Relaxed structures: HfCoSi

Films of HfCoSi with (110) faces were cut to different thicknesses. Each has the bulk's composition, and bare surfaces. Indices refer to the conventional cell of the ordered crystal (F-43m). The in-plane lattice was held at the bulk's, and all atoms relaxed.

The (110) surface of HfCoSi (F-43m), 4.0 Å film, spin-polarized, relaxed in PBEsol (VASP):
6
Lattice="5.7184 0 0 0 4.0435 0 0 0 15.0218" pbc="T T F"
Hf 1.472 0 6.396
Co 2.975 2.022 6.746
Si 4.13 0 6.794
Si 1.271 2.022 8.227
Co 0.116 0 8.276
Hf 4.332 2.022 8.626

The (110) surface of HfCoSi (F-43m), 6.1 Å film, spin-polarized, relaxed in PBEsol (VASP):
9
Lattice="5.7184 0 0 0 4.0435 0 0 0 17.0436" pbc="T T F"
Hf 1.348 0 6.499
Co 2.945 2.022 6.608
Si 4.064 0 6.654
Co 0.161 0 8.522
Si 1.572 2.022 8.522
Hf 4.425 2.022 8.522
Si 4.064 0 10.389
Co 2.945 2.022 10.435
Hf 1.348 0 10.545

The (110) surface of HfCoSi (F-43m), 8.1 Å film, spin-polarized, relaxed in PBEsol (VASP):
12
Lattice="5.7184 0 0 0 4.0435 0 0 0 19.0654" pbc="T T F"
Hf 1.403 0 6.477
Co 2.967 2.022 6.619
Si 4.091 0 6.72
Co 0.064 0 8.403
Si 1.457 2.022 8.447
Hf 4.314 2.022 8.618
Hf 1.455 0 10.447
Si 4.316 0 10.619
Co 2.923 2.022 10.662
Si 1.232 2.022 12.345
Co 0.108 0 12.446
Hf 4.263 2.022 12.589

The (110) surface of HfCoSi (F-43m), 10.1 Å film, spin-polarized, relaxed in PBEsol (VASP):
15
Lattice="5.7184 0 0 0 4.0435 0 0 0 21.0871" pbc="T T F"
Hf 1.413 0 6.492
Co 2.981 2.022 6.589
Si 4.107 0 6.709
Co 0.057 0 8.405
Si 1.492 2.022 8.513
Hf 4.335 2.022 8.611
Hf 1.366 0 10.544
Si 4.209 0 10.544
Co 2.824 2.022 10.544
Hf 4.335 2.022 12.476
Si 1.492 2.022 12.574
Co 0.057 0 12.683
Si 4.107 0 14.378
Co 2.981 2.022 14.498
Hf 1.413 0 14.595
